Tetragonal Ag2SnPbI6 from first principles

Ag2SnPbI6 was modelled from CsSnI3 (P4/mbm) by replacing 50% of the Sn by Pb in an ordered pattern, then replacing Cs by Ag.

Method
The geometry is from PBE (Quantum ESPRESSO, 50 Ry cutoff) under symmetry constraints. Single-point runs followed with the hybrid HSEsol (VASP). Values from the machine-learned potential PET-OMAD-S and PBEsol (VASP) follow a separate relaxation.

Computing times, on virtual CPUs of a shared server
Method | k-points | One run
PBE (Quantum ESPRESSO) | 3×3×4 | 3.4 min on 2 CPUs
PBEsol (VASP) | 3×3×4 | not given
HSEsol (VASP) | 2×2×2 | not given
PET-OMAD-S | n/a | under 1 s on 1 CPU
One run is the wall time to compute the 10-atom cell from scratch, at fixed geometry with those k-points, plus any analysis of its bands, orbitals and charges, which differs between methods.

A machine-learned potential finds that this structure, once disturbed, distorts and gains at least 266 meV per atom. Spin-orbit coupling is left out of the properties listed below, though the crystal holds I and Pb. The formation energy's elemental references include the I2 molecule.

Properties
Property | Method and value
Band gap (eV) | PBE gives 0.00, HSEsol gives 0.63, PBEsol gives 0.00
Formation energy (eV/atom) | PBE gives −0.262, PET-OMAD-S gives −0.200, PBEsol gives −0.222
Volume per atom (Å³) | PBE gives 43.80, PET-OMAD-S gives 40.12, PBEsol gives 40.45

It has no band gap in PBE.

Stability
At 0 K, PET-OMAD-S finds it unstable, with imaginary vibration at the zone centre (down to 72i cm⁻¹).

Structure
The crystal is tetragonal (P4/m). Its primitive cell in fractional coordinates:
a, b, c = 8.538, 8.538, 6.008 Å; α, β, γ = 90°, 90°, 90°
Pb 0.5 0.5 0.5
Sn 0 0 0.5
I 0.8474 0.6582 0.5
I 0.6582 0.1526 0.5
I 0.5 0.5 0
I 0 0 0
I 0.1526 0.3418 0.5
I 0.3418 0.8474 0.5
Ag 0 0.5 0
Ag 0.5 0 0

Ag has 4 I at 3.54 Å; Sn has 6 I at 3.00 to 3.20 Å; Pb has 6 I at 3.00 to 3.26 Å.